Relaxed structures: WAlN2

Biaxial strain was applied to WAlN2 in the (0001) plane. Positive strain is tensile. Indices refer to the conventional cell of the ordered crystal (P3m1). The atoms and the rest of the lattice relaxed, so that the only stress is the imposed one.

WAlN2 (P3m1), -1.5% biaxial strain in the (0001) plane, relaxed in PBE (VASP):
{"group": "P3m1", "cell": {"a": 2.952, "c": 5.85}, "sites": [["Al", "1b", "1/3", "2/3", 0.3717], ["N", "1b", "1/3", "2/3", 0.0509], ["N", "1c", "2/3", "1/3", 0.4895], ["W", "1c", "2/3", "1/3", 0.838]]}

WAlN2 (P3m1), +1.5% biaxial strain in the (0001) plane, relaxed in PBE (VASP):
{"group": "P3m1", "cell": {"a": 3.042, "c": 5.754}, "sites": [["Al", "1b", "1/3", "2/3", 0.3764], ["N", "1b", "1/3", "2/3", 0.0473], ["N", "1c", "2/3", "1/3", 0.4854], ["W", "1c", "2/3", "1/3", 0.841]]}

WAlN2 (P3m1), +3% biaxial strain in the (0001) plane, relaxed in PBE (VASP):
{"group": "P3m1", "cell": {"a": 3.087, "c": 5.705}, "sites": [["Al", "1b", "1/3", "2/3", 0.3788], ["N", "1b", "1/3", "2/3", 0.0454], ["N", "1c", "2/3", "1/3", 0.4834], ["W", "1c", "2/3", "1/3", 0.8425]]}

WAlN2 (P3m1), +3% biaxial strain in the (0001) plane, other dimensions held, relaxed in PBE (VASP):
{"group": "P3m1", "cell": {"a": 3.087, "c": 5.803}, "sites": [["Al", "1b", "1/3", "2/3", 0.3772], ["N", "1b", "1/3", "2/3", 0.0453], ["N", "1c", "2/3", "1/3", 0.4855], ["W", "1c", "2/3", "1/3", 0.8419]]}
